Computed properties of Ca3ZnN2O (P4/mmm)

This crystal was built from Ba3ZnN2O (P4/mmm) by replacing Ba by Ca.

The geometry is from HSE06 (VASP, 520 eV cutoff) under symmetry constraints. Values from r2SCAN (VASP), the machine-learned potential MACE-MPA-0+D3(BJ) and revTPSS (VASP) follow a separate relaxation.

Computing times, on virtual CPUs of a shared Intel Xeon server
Method | k-points | One run
HSE06 (VASP) | 4×4×2 | 6.5 min on 4 CPUs
r2SCAN (VASP) | 7×7×3 | 2.8 min on 1 CPU
revTPSS (VASP) | 7×7×3 | 3.3 min on 2 CPUs
TM (VASP) | 7×7×3 | 8.2 min on 4 CPUs
revM06 (VASP) | 4×4×2 | 3.4 min on 16 CPUs
MACE-MPA-0+D3(BJ) | n/a | under 1 s on 1 CPU
One run is the wall time to compute the 7-atom cell from scratch, at fixed geometry with those k-points, plus any analysis of its bands, orbitals and charges, which differs between methods. Semilocal runs correct the energies, forces and stresses of HSE06 (VASP) and revM06 (VASP) for a coarse k-mesh, and a single run's time leaves them out.

The HSE06 k-mesh is coarse, which can put its gap about 0.05 eV off.

Band gap (eV): HSE06 gives 1.51, r2SCAN gives 0.84, revTPSS gives 0.48
Formation energy (eV/atom): HSE06 gives −1.351, r2SCAN gives −1.550, MACE-MPA-0+D3(BJ) gives −1.497, revTPSS gives −1.361
Volume per atom (Å³): HSE06 gives 15.44, r2SCAN gives 15.40, MACE-MPA-0+D3(BJ) gives 15.09, revTPSS gives 15.38
Bulk modulus (GPa): MACE-MPA-0+D3(BJ) gives 85
Harmonic-mean electron mass (m_e): r2SCAN gives 1.028, revTPSS gives 1.027
Harmonic-mean hole mass (m_e): r2SCAN gives 0.71, revTPSS gives 0.68
Shear modulus (GPa): MACE-MPA-0+D3(BJ) gives 44
Debye temperature from elasticity (K): MACE-MPA-0+D3(BJ) gives 466

In HSE06 the gap is indirect; the valence edge is mainly N p; the conduction edge is mainly Ca d, Zn p and N p. revM06 typically makes a semiconductor's gap 1.3 eV too wide. The hybrid revM06 in the program VASP disagrees on the band gap, giving 3.00 eV. Local-orbital LDA in the program SIESTA disagrees on the shear modulus, giving 66 GPa.

At 0 K, PBEsol in the program Quantum ESPRESSO finds no imaginary vibration at the zone centre.

Tetragonal, P4/mmm (No. 123), with a = 3.532 Å, c = 8.664 Å
N 2g (0, 0, 0.288)
O 1c (1/2, 1/2, 0)
Zn 1b (0, 0, 1/2)
Ca 1a (0, 0, 0), 2h (1/2, 1/2, 0.264)